MoGa2SbO8 (Cmmm)

This crystal was derived from MoIn2SbO8 (Cmmm) by replacing In by Ga.

Method
Structure relaxed by r2SCAN in the program VASP. Also run on that structure: the hybrid HSE06 (VASP). Relaxed separately: PBEsol (VASP).

Computing times, on virtual CPUs of a shared AMD EPYC server
Method | k-points | One run
r2SCAN (VASP) | 7×7×5 | 6.6 min on 4 CPUs
PBEsol (VASP) | 7×7×5 | 6.4 min on 2 CPUs
SCAN (VASP) | 7×7×5 | 5.3 min on 4 CPUs
TASK (VASP) | 7×7×5 | 4.3 min on 4 CPUs
HSE06 (VASP) | 4×4×3 | 27 min on 16 CPUs
One run is the wall time to compute the 12-atom cell from scratch, at fixed geometry with those k-points, plus any analysis of its bands, orbitals and charges, which differs between methods.

Spin-orbit coupling is left out of the properties listed below, though the crystal holds Sb. The density of states is a broadened average over interpolated bands, and can be 20% or more from the value at the Fermi level itself. Bulk MoGa2SbO8 was computed with parallel spins. At its relaxed geometry under PBEsol, one antiparallel start ends about 45 meV per magnetic atom lower, so the moment, gap and stability given are not the ground state's.

Structure
The crystal is orthorhombic (Cmmm). Its primitive cell in extended XYZ format, in Å:
12
Lattice="3.1927 -3.2578 0 3.1927 3.2578 0 0 0 6.1721" pbc="T T T"
O 1.283 0 0
O 5.103 0 0
O 1.238 0 3.086
O 5.148 0 3.086
O 3.193 -1.273 1.535
O 3.193 1.273 4.637
O 3.193 1.273 1.535
O 3.193 -1.273 4.637
Mo 3.193 0 0
Ga 0 0 1.55
Ga 0 0 4.622
Sb 3.193 0 3.086

Stability
At 0 K, the machine-learned potential PET-OMat-S finds no imaginary vibration in a supercell of 48 atoms.

Properties
Property | r2SCAN | HSE06 | PBEsol
Band gap (eV) | 0.90 | 2.19 | 0.00
Formation energy (eV/atom) | −1.976 | n/a | −1.835
Spin moment per atom (μB) | 0.08 | 0.08 | 0.08
Volume per atom (Å³) | 10.70 | n/a | 10.74
Density of states within 0.4 eV of E_F (states/eV per atom) | n/a | n/a | 0.09

In r2SCAN the valence edge is mainly Mo d; the conduction edge is mainly Mo d. PBEsol+DMFT in the program w2dynamics has no result, as its self-consistent loop didn't settle.